Mg2Pd5Ag5 (C2/m)

This crystal was derived from Mg2Pd5Au5 (C2/m) by replacing Au by Ag.

How was it computed?
VASP relaxed the cell in r2SCAN, with PBE PAW potentials (Mg, Pd, Ag), a 450 eV cutoff, Gaussian smearing of 0.1 eV. A copy was also relaxed with PBEsol (VASP) and the machine-learned potential SevenNet-l3i5.

Computing times, on virtual CPUs of a shared Intel Xeon server
Method | k-points | One run
r2SCAN (VASP) | 9×9×4 | not given
r2SCAN (GPAW) | 9×9×4 | 25 min on 8 CPUs
PBEsol (VASP) | 9×9×4 | not given
MS-PBEl (VASP) | 9×9×4 | not given
SevenNet-l3i5 | n/a | under 1 s on 1 CPU
One run is the wall time to compute the 12-atom cell from scratch, at fixed geometry with those k-points, plus any analysis of its bands, orbitals and charges, which differs between methods.

The density of states is a broadened average over interpolated bands, and can be 20% or more from the value at the Fermi level itself.

What does the calculation predict?
Method | Formation energy (eV/atom) | Volume per atom (Å³) | Bulk modulus (GPa) | Density of states within 0.4 eV of E_F (states/eV per atom)
r2SCAN | −0.269 | 16.11 | n/a | 0.32
PBEsol | −0.267 | 15.66 | n/a | 0.35
SevenNet-l3i5 | −0.257 | 16.78 | 105 | n/a

It has no band gap in r2SCAN.

What is known of its stability?
At 0 K, SevenNet-l3i5 finds no imaginary vibration in a supercell of 48 atoms.

Where are the atoms?
The crystal is monoclinic (C2/m). Its primitive cell in extended XYZ format, in Å:
12
Lattice="5.9387 -2.0324 0.0068 5.9387 2.0324 0.0068 -3.9211 0 8.0024" pbc="T T T"
Mg -1.914 0 5.955
Mg 9.87 0 2.061
Pd 0 0 0
Pd 0.006 0 3.981
Pd 7.95 0 4.035
Pd 2.029 0 2.021
Pd 5.927 0 5.995
Ag 3.978 0 4.008
Ag 0.052 0 8.007
Ag 7.905 0 0.009
Ag 1.973 0 5.99
Ag 5.983 0 2.026